Relaxed structures: Nb5Ru

Shear strain was applied to Nb5Ru between [001] and [100]. The strain is the decrease of the right angle between them, in hundredths of a radian. Indices refer to the conventional cell of the ordered crystal (Cmmm). On the cubic axes of the simpler crystal in which Nb and Ru aren't told apart, [001] is of the type <100> and [100] is of the type <110>. Only the atoms relaxed in the strained cells.

Nb5Ru (Cmmm), relaxed in PBEsol (VASP):
{"group": "Cmmm", "cell": {"a": 4.57, "b": 13.659, "c": 3.205}, "sites": [["Nb", "2a", 0, 0, 0], ["Nb", "4i", 0, 0.3373, 0], ["Nb", "4j", 0, 0.165, 0.5], ["Ru", "2c", 0, 0.5, 0.5]]}

Nb5Ru (Cmmm), +1.5% shear strain between [001] and [100], relaxed in r2SCAN (VASP):
{"group": "C2/m", "cell": {"a": 4.612, "b": 13.777, "c": 3.231, "beta": 90.86}, "sites": [["Nb", "2a", 0, 0, 0], ["Nb", "4g", 0, 0.3377, 0], ["Nb", "4h", 0, 0.1652, 0.5], ["Ru", "2d", 0, 0.5, 0.5]]}

Nb5Ru (Cmmm), +1.5% shear strain between [001] and [100], relaxed in PBEsol (VASP):
{"group": "C2/m", "cell": {"a": 4.57, "b": 13.66, "c": 3.205, "beta": 90.86}, "sites": [["Nb", "2a", 0, 0, 0], ["Nb", "4g", 0, 0.3373, 0], ["Nb", "4h", 0, 0.165, 0.5], ["Ru", "2d", 0, 0.5, 0.5]]}

Nb5Ru (Cmmm), +3% shear strain between [001] and [100], relaxed in r2SCAN (VASP):
{"group": "C2/m", "cell": {"a": 4.613, "b": 13.777, "c": 3.231, "beta": 91.72}, "sites": [["Nb", "2a", 0, 0, 0], ["Nb", "4g", 0, 0.3377, 0], ["Nb", "4h", 0, 0.1652, 0.5], ["Ru", "2d", 0, 0.5, 0.5]]}

Nb5Ru (Cmmm), +3% shear strain between [001] and [100], relaxed in PBEsol (VASP):
{"group": "C2/m", "cell": {"a": 4.57, "b": 13.66, "c": 3.205, "beta": 91.72}, "sites": [["Nb", "2a", 0, 0, 0], ["Nb", "4g", 0, 0.3373, 0], ["Nb", "4h", 0, 0.165, 0.5], ["Ru", "2d", 0, 0.5, 0.5]]}

Nb5Ru (Cmmm), +4.5% shear strain between [001] and [100], relaxed in r2SCAN (VASP):
{"group": "C2/m", "cell": {"a": 4.613, "b": 13.777, "c": 3.232, "beta": 92.58}, "sites": [["Nb", "2a", 0, 0, 0], ["Nb", "4g", 0, 0.3376, 0], ["Nb", "4h", 0, 0.1652, 0.5], ["Ru", "2d", 0, 0.5, 0.5]]}

Nb5Ru (Cmmm), +4.5% shear strain between [001] and [100], relaxed in PBEsol (VASP):
{"group": "C2/m", "cell": {"a": 4.571, "b": 13.66, "c": 3.206, "beta": 92.58}, "sites": [["Nb", "2a", 0, 0, 0], ["Nb", "4g", 0, 0.3372, 0], ["Nb", "4h", 0, 0.165, 0.5], ["Ru", "2d", 0, 0.5, 0.5]]}
